Relaxed structures: Hf2TiN3

In Hf2TiN3, one N atom in 12 (site 4 of 4) was replaced by C or O. All runs used one cell of 24 atoms, in which the atoms and the lattice relaxed.

C substituting for N (site 4 of 4) in Hf2TiN3 (P2/m), 1 in 12, relaxed in PBE (VASP):
{"group": "C2/m", "cell": {"a": 10.962, "b": 6.328, "c": 9.448, "beta": 125.27}, "sites": [["C", "2a", 0, 0, 0], ["Hf", "4h", 0, 0.2483, 0.5], ["Hf", "4i", 0.244, 0.5, 0.1604], ["Hf", "4i", 0.2472, 0, 0.1623], ["Hf", "4i", 0.2496, 0, 0.4989], ["N", "2b", 0, 0.5, 0], ["N", "4e", 0.25, 0.25, 0], ["N", "4i", 0.0007, 0.5, 0.3325], ["N", "4i", 0.0015, 0, 0.6701], ["N", "8j", 0.2496, 0.2508, 0.3323], ["Ti", "8j", 0.0027, 0.2399, 0.1621]]}

O substituting for N (site 4 of 4) in Hf2TiN3 (P2/m), 1 in 12, relaxed in PBE (VASP):
{"group": "C2/m", "cell": {"a": 10.918, "b": 6.323, "c": 9.426, "beta": 124.93}, "sites": [["Hf", "4h", 0, 0.2487, 0.5], ["Hf", "4i", 0.0847, 0.5, 0.8392], ["Hf", "4i", 0.086, 0, 0.8367], ["Hf", "4i", 0.2499, 0, 0.5005], ["N", "2b", 0, 0.5, 0], ["N", "4e", 0.25, 0.25, 0], ["N", "4i", 0.1646, 0, 0.6668], ["N", "4i", 0.1712, 0.5, 0.6723], ["N", "8j", 0.0833, 0.2496, 0.329], ["O", "2a", 0, 0, 0], ["Ti", "8j", 0.173, 0.2706, 0.1725]]}
